Relaxed structures: CdHgS2

Films of CdHgS2 with (100) faces were cut to different thicknesses. Each has the bulk's composition, and bare surfaces. Indices refer to the conventional cell of the ordered crystal (Pna21). On the hexagonal axes of the simpler crystal in which Cd and Hg aren't told apart, (100) is of the type {10-10}. The in-plane lattice was held at the bulk's, and all atoms relaxed.

The (100) surface of CdHgS2 (Pna21), 3.6 Å film, relaxed in HSE06:
8
Lattice="8.3581 0 0 0 6.8119 0 0 0 14.2106" pbc="T T F"
S 1.034 5.81 6.245
S 5.222 5.8 6.299
Cd 3.124 0.147 6.919
Hg 7.309 0.176 6.934
Hg 1.049 3.582 7.277
Cd 5.234 3.553 7.292
S 3.136 2.394 7.912
S 7.324 2.404 7.965

The (100) surface of CdHgS2 (Pna21), 3.6 Å film, relaxed in PBEsol:
8
Lattice="8.2762 0 0 0 6.7455 0 0 0 14.2106" pbc="T T F"
S 1.021 5.756 6.215
S 5.166 5.734 6.268
Cd 3.092 0.145 6.917
Hg 7.229 0.182 6.935
Cd 5.184 3.518 7.294
Hg 1.047 3.554 7.276
S 3.11 2.361 7.943
S 7.255 2.383 7.995

The (100) surface of CdHgS2 (Pna21), 3.6 Å film, relaxed in r2SCAN:
8
Lattice="8.3509 0 0 0 6.81 0 0 0 14.2106" pbc="T T F"
S 1.026 5.815 6.214
S 5.215 5.788 6.287
Cd 3.117 0.14 6.915
Hg 7.293 0.187 6.946
Cd 5.234 3.545 7.296
Hg 1.058 3.592 7.264
S 3.136 2.383 7.924
S 7.325 2.41 7.997

The (100) surface of CdHgS2 (Pna21), 7.2 Å film, relaxed in HSE06:
16
Lattice="8.3581 0 0 0 6.8119 0 0 0 17.7969" pbc="T T F"
S 1.09 5.936 6.25
S 5.162 5.898 6.249
Hg 1.076 3.683 7.14
Cd 5.214 3.634 7.154
Hg 7.29 6.688 7.228
Cd 3.142 6.734 7.488
S 7.325 2.459 7.811
S 3.133 2.459 7.876
S 7.312 5.864 9.921
S 3.146 5.865 9.986
Cd 7.321 3.328 10.309
Cd 1.035 0.228 10.643
Hg 3.111 3.282 10.569
Hg 5.255 0.277 10.657
S 0.983 2.492 11.548
S 5.269 2.53 11.547

The (100) surface of CdHgS2 (Pna21), 7.2 Å film, relaxed in PBEsol:
16
Lattice="8.2762 0 0 0 6.7455 0 0 0 17.7969" pbc="T T F"
S 5.109 5.848 6.251
S 1.083 5.898 6.252
Cd 5.166 3.621 7.204
Hg 1.059 3.67 7.175
Hg 7.218 6.591 7.303
Cd 3.114 6.645 7.519
S 7.253 2.425 7.825
S 3.104 2.425 7.893
S 7.242 5.798 9.903
S 3.115 5.797 9.972
Cd 7.252 3.273 10.278
Hg 3.08 3.219 10.493
Cd 1.028 0.248 10.593
Hg 5.197 0.297 10.622
S 0.971 2.476 11.546
S 5.221 2.526 11.545

The (100) surface of CdHgS2 (Pna21), 7.2 Å film, relaxed in r2SCAN:
16
Lattice="8.3509 0 0 0 6.81 0 0 0 17.7969" pbc="T T F"
S 1.103 5.948 6.232
S 5.14 5.89 6.232
Cd 5.211 3.647 7.198
Hg 1.078 3.707 7.166
Hg 7.278 6.66 7.213
Cd 3.142 6.727 7.507
S 7.321 2.448 7.814
S 3.132 2.451 7.9
S 7.307 5.856 9.897
S 3.145 5.853 9.983
Cd 7.318 3.322 10.29
Cd 1.035 0.242 10.599
Hg 5.253 0.302 10.631
Hg 3.102 3.255 10.584
S 0.965 2.485 11.565
S 5.278 2.543 11.565

The (100) surface of CdHgS2 (Pna21), 10.8 Å film, relaxed in HSE06:
24
Lattice="8.3581 0 0 0 6.8119 0 0 0 21.3832" pbc="T T F"
S 1.104 6.012 6.256
S 5.161 5.971 6.282
Hg 1.009 3.743 7.067
Cd 5.222 3.681 7.096
Hg 7.302 6.684 7.305
Cd 3.14 6.748 7.575
S 3.116 2.507 7.76
S 7.317 2.487 7.761
S 7.338 5.876 9.935
S 3.121 5.888 10.017
Cd 7.341 3.333 10.223
Hg 3.087 3.304 10.277
Hg 5.271 6.71 11.106
Cd 1.017 6.739 11.161
S 1.02 2.47 11.448
S 5.237 2.482 11.366
S 1.042 5.893 13.622
S 5.242 5.913 13.623
Cd 5.218 3.342 13.808
Hg 1.056 3.278 14.078
Cd 3.136 0.275 14.287
Hg 7.35 0.337 14.316
S 3.197 2.565 15.102
S 7.254 2.606 15.127

The (100) surface of CdHgS2 (Pna21), 10.8 Å film, relaxed in PBEsol:
24
Lattice="8.2762 0 0 0 6.7455 0 0 0 21.3832" pbc="T T F"
S 5.112 5.915 6.298
S 1.099 5.968 6.272
Hg 0.992 3.725 7.129
Cd 5.171 3.663 7.173
Hg 7.232 6.599 7.371
Cd 3.113 6.664 7.604
S 7.242 2.448 7.805
S 3.084 2.466 7.787
S 7.268 5.824 9.935
S 3.089 5.836 10.018
Cd 7.268 3.305 10.226
Hg 3.059 3.274 10.261
Hg 5.217 6.647 11.122
Cd 1.008 6.677 11.157
S 1.008 2.451 11.448
S 5.187 2.463 11.365
S 1.034 5.821 13.578
S 5.192 5.839 13.596
Cd 5.163 3.291 13.779
Hg 1.044 3.226 14.012
Cd 3.105 0.291 14.21
Hg 7.285 0.352 14.254
S 3.164 2.542 15.085
S 7.178 2.595 15.111

The (100) surface of CdHgS2 (Pna21), 10.8 Å film, relaxed in r2SCAN:
24
Lattice="8.3509 0 0 0 6.81 0 0 0 21.3832" pbc="T T F"
S 1.138 6.026 6.231
S 5.144 5.964 6.27
Hg 0.971 3.775 7.096
Cd 5.215 3.695 7.156
Hg 7.305 6.666 7.249
Cd 3.148 6.754 7.6
S 3.102 2.507 7.769
S 7.307 2.471 7.783
S 7.344 5.863 9.901
S 3.118 5.882 10.019
Cd 7.342 3.329 10.238
Hg 3.061 3.288 10.285
Cd 1.009 6.734 11.145
Hg 5.29 6.693 11.099
S 5.232 2.477 11.364
S 1.007 2.458 11.482
S 1.044 5.876 13.6
S 5.249 5.912 13.615
Cd 5.203 3.349 13.783
Hg 1.046 3.261 14.134
Cd 3.136 0.29 14.227
Hg 7.38 0.37 14.288
S 3.207 2.559 15.113
S 7.213 2.621 15.152

The (100) surface of CdHgS2 (Pna21), 14.3 Å film, relaxed in HSE06:
32
Lattice="8.3581 0 0 0 6.8119 0 0 0 24.9696" pbc="T T F"
S 1.097 6.043 6.257
S 5.173 6.005 6.275
Cd 5.224 3.703 7.047
Hg 1.009 3.766 7.041
Hg 7.303 6.692 7.354
Cd 3.143 6.758 7.569
S 3.12 2.524 7.711
S 7.314 2.512 7.731
S 3.125 5.921 10.015
S 7.339 5.91 9.958
Hg 3.13 3.354 10.201
Cd 7.32 3.368 10.179
Cd 1.028 6.734 11.215
Hg 5.267 6.716 11.168
S 1.035 2.483 11.344
S 5.236 2.491 11.336
S 1.057 5.897 13.634
S 5.214 5.889 13.626
Hg 1.088 3.31 13.802
Cd 5.207 3.328 13.755
Cd 3.141 6.774 14.791
Hg 7.309 6.76 14.769
S 3.16 2.504 15.011
S 7.304 2.515 14.955
S 3.135 5.918 17.239
S 7.299 5.93 17.258
Cd 7.322 3.352 17.4
Hg 3.124 3.286 17.615
Cd 1.045 0.297 17.923
Hg 5.188 0.36 17.929
S 0.994 2.599 18.694
S 5.276 2.637 18.712

The (100) surface of CdHgS2 (Pna21), 14.3 Å film, relaxed in PBEsol:
32
Lattice="8.2762 0 0 0 6.7455 0 0 0 24.9696" pbc="T T F"
S 5.123 5.95 6.309
S 1.091 5.997 6.289
Hg 0.988 3.745 7.119
Cd 5.173 3.684 7.142
Hg 7.234 6.604 7.43
Cd 3.116 6.673 7.616
S 3.087 2.482 7.748
S 7.237 2.469 7.79
S 3.093 5.868 10.034
S 7.272 5.854 9.978
Hg 3.101 3.317 10.2
Cd 7.25 3.335 10.2
Cd 1.02 6.675 11.224
Hg 5.213 6.66 11.182
S 1.026 2.461 11.357
S 5.187 2.475 11.353
S 1.049 5.848 13.616
S 5.164 5.833 13.612
Cd 5.158 3.303 13.745
Hg 1.075 3.288 13.787
Cd 3.112 6.707 14.77
Hg 7.239 6.69 14.77
S 7.231 2.495 14.936
S 3.133 2.481 14.992
S 3.099 5.842 17.18
S 7.225 5.855 17.222
Cd 7.254 3.301 17.353
Hg 3.096 3.232 17.539
Cd 1.035 0.312 17.828
Hg 5.126 0.372 17.851
S 0.985 2.577 18.66
S 5.23 2.624 18.68

The (100) surface of CdHgS2 (Pna21), 14.3 Å film, relaxed in r2SCAN:
32
Lattice="8.3509 0 0 0 6.81 0 0 0 24.9696" pbc="T T F"
S 1.127 6.055 6.233
S 5.157 6.001 6.262
Cd 5.214 3.717 7.1
Hg 0.967 3.796 7.072
Hg 7.305 6.676 7.304
Cd 3.15 6.764 7.59
S 3.106 2.523 7.711
S 7.299 2.498 7.757
S 7.349 5.9 9.931
S 3.122 5.918 10.015
Hg 3.122 3.342 10.201
Cd 7.317 3.367 10.2
Hg 5.284 6.71 11.145
Cd 1.024 6.73 11.21
S 5.234 2.488 11.346
S 1.031 2.473 11.36
S 1.058 5.893 13.623
S 5.207 5.878 13.609
Hg 1.108 3.305 13.825
Cd 5.2 3.325 13.76
Hg 7.298 6.747 14.768
Cd 3.141 6.772 14.77
S 3.173 2.495 15.038
S 7.297 2.513 14.955
S 3.123 5.903 17.213
S 7.281 5.928 17.258
Cd 7.325 3.359 17.379
Hg 3.13 3.271 17.666
Cd 1.039 0.312 17.87
Hg 5.143 0.391 17.898
S 0.982 2.596 18.707
S 5.302 2.65 18.737
